Relaxed structures: TaWMo2Se8

Shear strain was applied to TaWMo2Se8 between [100] and [001]. The strain is the decrease of the right angle between them, in hundredths of a radian. Indices refer to the conventional cell of the ordered crystal (Pmm2). Only the atoms relaxed in the strained cells.

TaWMo2Se8 (Pmm2), relaxed in LDA (SIESTA):
{"group": "Pmm2", "cell": {"a": 3.306, "b": 12.498, "c": 5.731}, "sites": [["Mo", "1b", 0, 0.5, 0.3321], ["Mo", "1c", 0.5, 0, 0.1671], ["Se", "2g", 0, 0.1341, 0.3311], ["Se", "2g", 0, 0.3666, 0.6665], ["Se", "2h", 0.5, 0.1352, 0.8359], ["Se", "2h", 0.5, 0.3664, 0.1662], ["Ta", "1a", 0, 0, 0.6674], ["W", "1d", 0.5, 0.5, 0.8341]]}

TaWMo2Se8 (Pmm2), +1.12% shear strain between [100] and [001], relaxed in PBE+D3(BJ) (VASP):
{"group": "Pm", "cell": {"a": 3.318, "b": 12.623, "c": 5.754, "beta": 90.64}, "sites": [["Mo", "1a", 0.4994, 0, 0.8337], ["Mo", "1b", 0.0002, 0.5, 0.6678], ["Se", "2c", 0.0017, 0.3682, 0.3337], ["Se", "2c", 0.4989, 0.1346, 0.1631], ["Se", "2c", 0.5014, 0.3681, 0.8334], ["Se", "2c", 0.9978, 0.1327, 0.6701], ["Ta", "1a", 0.0006, 0, 0.332], ["W", "1b", 0.5002, 0.5, 0.1658]]}

TaWMo2Se8 (Pmm2), +1.12% shear strain between [100] and [001], relaxed in LDA (SIESTA):
{"group": "Pm", "cell": {"a": 3.304, "b": 12.503, "c": 5.727, "beta": 90.64}, "sites": [["Mo", "1a", 0.4995, 0, 0.833], ["Mo", "1b", 0.0001, 0.5, 0.668], ["Se", "2c", 0.0017, 0.3666, 0.3335], ["Se", "2c", 0.4989, 0.1353, 0.1641], ["Se", "2c", 0.5014, 0.3663, 0.8338], ["Se", "2c", 0.9978, 0.1341, 0.6689], ["Ta", "1a", 0.0006, 0, 0.3325], ["W", "1b", 0.5002, 0.5, 0.1659]]}

TaWMo2Se8 (Pmm2), +2.25% shear strain between [100] and [001], relaxed in PBE+D3(BJ) (VASP):
{"group": "Pm", "cell": {"a": 3.318, "b": 12.623, "c": 5.754, "beta": 91.29}, "sites": [["Mo", "1a", 0.4987, 0, 0.8336], ["Mo", "1b", 0.0004, 0.5, 0.6678], ["Se", "2c", 0.0035, 0.3682, 0.3338], ["Se", "2c", 0.4977, 0.1346, 0.163], ["Se", "2c", 0.5029, 0.3681, 0.8335], ["Se", "2c", 0.9955, 0.1327, 0.67], ["Ta", "1a", 0.001, 0, 0.3319], ["W", "1b", 0.5005, 0.5, 0.1659]]}

TaWMo2Se8 (Pmm2), +2.25% shear strain between [100] and [001], relaxed in LDA (SIESTA):
{"group": "Pm", "cell": {"a": 3.304, "b": 12.503, "c": 5.727, "beta": 91.29}, "sites": [["Mo", "1a", 0.4984, 0, 0.8327], ["Mo", "1b", 0.0006, 0.5, 0.6683], ["Se", "2c", 0.004, 0.3666, 0.3339], ["Se", "2c", 0.4972, 0.1352, 0.1637], ["Se", "2c", 0.5033, 0.3663, 0.8342], ["Se", "2c", 0.9951, 0.1341, 0.6685], ["Ta", "1a", 0.0007, 0, 0.3322], ["W", "1b", 0.5009, 0.5, 0.1662]]}

TaWMo2Se8 (Pmm2), +3.38% shear strain between [100] and [001], relaxed in PBE+D3(BJ) (VASP):
{"group": "Pm", "cell": {"a": 3.319, "b": 12.623, "c": 5.755, "beta": 91.94}, "sites": [["Mo", "1a", 0.498, 0, 0.8336], ["Mo", "1b", 0.0006, 0.5, 0.6678], ["Se", "2c", 0.0053, 0.3682, 0.3339], ["Se", "2c", 0.4966, 0.1346, 0.163], ["Se", "2c", 0.5044, 0.3681, 0.8336], ["Se", "2c", 0.9932, 0.1327, 0.67], ["Ta", "1a", 0.0015, 0, 0.3319], ["W", "1b", 0.5008, 0.5, 0.1659]]}

TaWMo2Se8 (Pmm2), +3.38% shear strain between [100] and [001], relaxed in LDA (SIESTA):
{"group": "Pm", "cell": {"a": 3.305, "b": 12.503, "c": 5.727, "beta": 91.94}, "sites": [["Mo", "1a", 0.4974, 0, 0.8328], ["Mo", "1b", 0.0012, 0.5, 0.6682], ["Se", "2c", 0.0063, 0.3666, 0.3339], ["Se", "2c", 0.4956, 0.1353, 0.1637], ["Se", "2c", 0.5052, 0.3663, 0.8342], ["Se", "2c", 0.9924, 0.1341, 0.6686], ["Ta", "1a", 0.0009, 0, 0.3322], ["W", "1b", 0.5015, 0.5, 0.1662]]}
